Relaxed structures: SnSi5C6

In SnSi5C6, every Sn atom was replaced by Ti, Nb or Ta. Each began in the structure of SnSi5C6, and the atoms and the lattice relaxed within its symmetry.

TiSi5C6 (P3m1), relaxed in LDA (GPAW):
{"group": "P3m1", "cell": {"a": 3.099, "c": 15.274}, "sites": [["C", "1a", 0, 0, 0.199], ["C", "1a", 0, 0, 0.5457], ["C", "1b", "1/3", "2/3", 0.3841], ["C", "1b", "1/3", "2/3", 0.8726], ["C", "1c", "2/3", "1/3", 0.0367], ["C", "1c", "2/3", "1/3", 0.7093], ["Si", "1a", 0, 0, 0.6694], ["Si", "1b", "1/3", "2/3", 0.5052], ["Si", "1b", "1/3", "2/3", 0.9967], ["Si", "1c", "2/3", "1/3", 0.161], ["Si", "1c", "2/3", "1/3", 0.833], ["Ti", "1a", 0, 0, 0.3334]]}

NbSi5C6 (P3m1), relaxed in r2SCAN (VASP):
{"group": "P3m1", "cell": {"a": 3.123, "c": 15.631}, "sites": [["C", "1a", 0, 0, 0.1923], ["C", "1a", 0, 0, 0.5506], ["C", "1b", "1/3", "2/3", 0.3915], ["C", "1b", "1/3", "2/3", 0.8716], ["C", "1c", "2/3", "1/3", 0.0325], ["C", "1c", "2/3", "1/3", 0.7113], ["Nb", "1a", 0, 0, 0.331], ["Si", "1a", 0, 0, 0.6726], ["Si", "1b", "1/3", "2/3", 0.5113], ["Si", "1b", "1/3", "2/3", 0.9936], ["Si", "1c", "2/3", "1/3", 0.155], ["Si", "1c", "2/3", "1/3", 0.833]]}

NbSi5C6 (P3m1), relaxed in LDA (GPAW):
{"group": "P3m1", "cell": {"a": 3.102, "c": 15.527}, "sites": [["C", "1a", 0, 0, 0.1935], ["C", "1a", 0, 0, 0.55], ["C", "1b", "1/3", "2/3", 0.3903], ["C", "1b", "1/3", "2/3", 0.8717], ["C", "1c", "2/3", "1/3", 0.033], ["C", "1c", "2/3", "1/3", 0.7111], ["Nb", "1a", 0, 0, 0.3306], ["Si", "1a", 0, 0, 0.6723], ["Si", "1b", "1/3", "2/3", 0.5107], ["Si", "1b", "1/3", "2/3", 0.9941], ["Si", "1c", "2/3", "1/3", 0.1557], ["Si", "1c", "2/3", "1/3", 0.8331]]}

TaSi5C6 (P3m1), relaxed in r2SCAN (VASP):
{"group": "P3m1", "cell": {"a": 3.127, "c": 15.603}, "sites": [["C", "1a", 0, 0, 0.1927], ["C", "1a", 0, 0, 0.5501], ["C", "1b", "1/3", "2/3", 0.3908], ["C", "1b", "1/3", "2/3", 0.8716], ["C", "1c", "2/3", "1/3", 0.0328], ["C", "1c", "2/3", "1/3", 0.7111], ["Si", "1a", 0, 0, 0.6725], ["Si", "1b", "1/3", "2/3", 0.5109], ["Si", "1b", "1/3", "2/3", 0.994], ["Si", "1c", "2/3", "1/3", 0.1555], ["Si", "1c", "2/3", "1/3", 0.8332], ["Ta", "1a", 0, 0, 0.3309]]}
